Relaxed structures: WMoS2Se2

In WMoS2Se2, one S atom in 8 was replaced by N, As or Sb. All runs used one cell of 24 atoms, in which the atoms and the lattice relaxed.

WMoS2Se2 (P-6m2), relaxed in r2SCAN+rVV10 (VASP):
{"group": "P-6m2", "cell": {"a": 3.232, "c": 12.814}, "sites": [["Mo", "1d", "1/3", "2/3", 0.5], ["S", "2h", "1/3", "2/3", 0.1202], ["Se", "2g", 0, 0, 0.3685], ["W", "1a", 0, 0, 0]]}

WMoS2Se2 (P-6m2), relaxed in optB88-vdW (CP2K):
{"group": "P-6m2", "cell": {"a": 3.267, "c": 12.932}, "sites": [["Mo", "1d", "1/3", "2/3", 0.5], ["S", "2h", "1/3", "2/3", 0.1202], ["Se", "2g", 0, 0, 0.3676], ["W", "1a", 0, 0, 0]]}

N substituting for S in WMoS2Se2 (P-6m2), 1 in 8, relaxed in PBE+D3(BJ) (VASP):
{"group": "P3m1", "cell": {"a": 6.395, "c": 12.403}, "sites": [["Mo", "1a", 0, 0, 0.5004], ["Mo", "3d", 0.0001, 0.5, 0.4992], ["N", "1a", 0, 0, 0.0863], ["S", "1a", 0, 0, 0.8678], ["S", "3d", 0.501, 0.002, 0.1294], ["S", "3d", 0.5011, 0.0022, 0.8813], ["Se", "1b", "1/3", "2/3", 0.3619], ["Se", "1b", "1/3", "2/3", 0.6372], ["Se", "3d", 0.3317, 0.1658, 0.362], ["Se", "3d", 0.3346, 0.1673, 0.6371], ["W", "1b", "1/3", "2/3", 0.0056], ["W", "3d", 0.3167, 0.1584, 0.0046]]}

N substituting for S in WMoS2Se2 (P-6m2), 1 in 8, relaxed in r2SCAN+rVV10 (VASP):
{"group": "P3m1", "cell": {"a": 6.434, "c": 12.756}, "sites": [["Mo", "1a", 0, 0, 0.4997], ["Mo", "3d", 0.0001, 0.5, 0.4988], ["N", "1a", 0, 0, 0.083], ["S", "1a", 0, 0, 0.8721], ["S", "3d", 0.501, 0.0019, 0.1254], ["S", "3d", 0.501, 0.0021, 0.8865], ["Se", "1b", "1/3", "2/3", 0.3663], ["Se", "1b", "1/3", "2/3", 0.6318], ["Se", "3d", 0.3322, 0.1661, 0.3665], ["Se", "3d", 0.3343, 0.1671, 0.6317], ["W", "1b", "1/3", "2/3", 0.0062], ["W", "3d", 0.3151, 0.1576, 0.0048]]}

N substituting for S in WMoS2Se2 (P-6m2), 1 in 8, relaxed in optB88-vdW (CP2K):
{"group": "P3m1", "cell": {"a": 6.499, "c": 12.882}, "sites": [["Mo", "1a", 0, 0, 0.4999], ["Mo", "3d", 0, 0.5, 0.4991], ["N", "1a", 0, 0, 0.0812], ["S", "1a", 0, 0, 0.8715], ["S", "3d", 0.5009, 0.0018, 0.1252], ["S", "3d", 0.5011, 0.0022, 0.8866], ["Se", "1b", "1/3", "2/3", 0.3657], ["Se", "1b", "1/3", "2/3", 0.6329], ["Se", "3d", 0.3321, 0.1661, 0.3658], ["Se", "3d", 0.3343, 0.1671, 0.6328], ["W", "1b", "1/3", "2/3", 0.0061], ["W", "3d", 0.3144, 0.1572, 0.0048]]}

As substituting for S in WMoS2Se2 (P-6m2), 1 in 8, relaxed in PBE+D3(BJ) (VASP):
{"group": "P3m1", "cell": {"a": 6.459, "c": 12.296}, "sites": [["As", "1a", 0, 0, 0.14], ["Mo", "1a", 0, 0, 0.4985], ["Mo", "3d", 0.5001, 0.0001, 0.4982], ["S", "1a", 0, 0, 0.8767], ["S", "3d", 0.0029, 0.5015, 0.8746], ["S", "3d", 0.5004, 0.0008, 0.1252], ["Se", "1b", "1/3", "2/3", 0.361], ["Se", "1b", "1/3", "2/3", 0.6359], ["Se", "3d", 0.3323, 0.1662, 0.3611], ["Se", "3d", 0.3335, 0.1667, 0.6362], ["W", "1b", "1/3", "2/3", 0.001], ["W", "3d", 0.3353, 0.1677, 0.0003]]}

As substituting for S in WMoS2Se2 (P-6m2), 1 in 8, relaxed in r2SCAN+rVV10 (VASP):
{"group": "P3m1", "cell": {"a": 6.507, "c": 12.633}, "sites": [["As", "1a", 0, 0, 0.1338], ["Mo", "1a", 0, 0, 0.4988], ["Mo", "3d", 0.5, 0.0001, 0.4987], ["S", "1a", 0, 0, 0.881], ["S", "3d", 0.0031, 0.5016, 0.8791], ["S", "3d", 0.5004, 0.0007, 0.1204], ["Se", "1b", "1/3", "2/3", 0.3662], ["Se", "1b", "1/3", "2/3", 0.6315], ["Se", "3d", 0.3329, 0.1664, 0.3663], ["Se", "3d", 0.3334, 0.1667, 0.6317], ["W", "1b", "1/3", "2/3", 0.0007], ["W", "3d", 0.3352, 0.1676, 0.9999]]}

As substituting for S in WMoS2Se2 (P-6m2), 1 in 8, relaxed in optB88-vdW (CP2K):
{"group": "P3m1", "cell": {"a": 6.577, "c": 12.79}, "sites": [["As", "1a", 0, 0, 0.1337], ["Mo", "1a", 0, 0, 0.4994], ["Mo", "3d", 0, 0.5, 0.4994], ["S", "1a", 0, 0, 0.8809], ["S", "3d", 0.0031, 0.5015, 0.8789], ["S", "3d", 0.5003, 0.0006, 0.1191], ["Se", "1b", "1/3", "2/3", 0.3662], ["Se", "1b", "1/3", "2/3", 0.6326], ["Se", "3d", 0.3331, 0.1666, 0.3664], ["Se", "3d", 0.3333, 0.1667, 0.6327], ["W", "1b", "1/3", "2/3", 0], ["W", "3d", 0.3353, 0.1676, 0.9992]]}

Sb substituting for S in WMoS2Se2 (P-6m2), 1 in 8, relaxed in PBE+D3(BJ) (VASP):
{"group": "P3m1", "cell": {"a": 6.477, "c": 12.441}, "sites": [["Mo", "1a", 0, 0, 0.501], ["Mo", "3d", 0.0006, 0.5003, 0.5014], ["S", "1a", 0, 0, 0.8761], ["S", "3d", 0.0039, 0.5019, 0.8713], ["S", "3d", 0.5003, 0.0006, 0.1194], ["Sb", "1a", 0, 0, 0.1528], ["Se", "1b", "1/3", "2/3", 0.3649], ["Se", "1b", "1/3", "2/3", 0.6373], ["Se", "3d", 0.333, 0.1665, 0.6372], ["Se", "3d", 0.3339, 0.1669, 0.366], ["W", "1b", "1/3", "2/3", 0.9967], ["W", "3d", 0.3389, 0.1695, 0.9951]]}

Sb substituting for S in WMoS2Se2 (P-6m2), 1 in 8, relaxed in r2SCAN+rVV10 (VASP):
{"group": "P3m1", "cell": {"a": 6.528, "c": 12.806}, "sites": [["Mo", "1a", 0, 0, 0.502], ["Mo", "3d", 0.0004, 0.5002, 0.5027], ["S", "1a", 0, 0, 0.8803], ["S", "3d", 0.004, 0.502, 0.8751], ["S", "3d", 0.5002, 0.0003, 0.1132], ["Sb", "1a", 0, 0, 0.1462], ["Se", "1b", "1/3", "2/3", 0.3715], ["Se", "1b", "1/3", "2/3", 0.6334], ["Se", "3d", 0.3328, 0.1664, 0.6332], ["Se", "3d", 0.3344, 0.1672, 0.3722], ["W", "1b", "1/3", "2/3", 0.9952], ["W", "3d", 0.3391, 0.1695, 0.9939]]}

Sb substituting for S in WMoS2Se2 (P-6m2), 1 in 8, relaxed in optB88-vdW (CP2K):
{"group": "P3m1", "cell": {"a": 6.601, "c": 13.004}, "sites": [["Mo", "1a", 0, 0, 0.5034], ["Mo", "3d", 0.0005, 0.5003, 0.5043], ["S", "1a", 0, 0, 0.8799], ["S", "3d", 0.0038, 0.5019, 0.8745], ["S", "3d", 0.5001, 0.0002, 0.1106], ["Sb", "1a", 0, 0, 0.1453], ["Se", "1b", "1/3", "2/3", 0.3728], ["Se", "1b", "1/3", "2/3", 0.635], ["Se", "3d", 0.3327, 0.1664, 0.6347], ["Se", "3d", 0.3349, 0.1674, 0.3736], ["W", "1b", "1/3", "2/3", 0.9934], ["W", "3d", 0.3392, 0.1696, 0.9923]]}
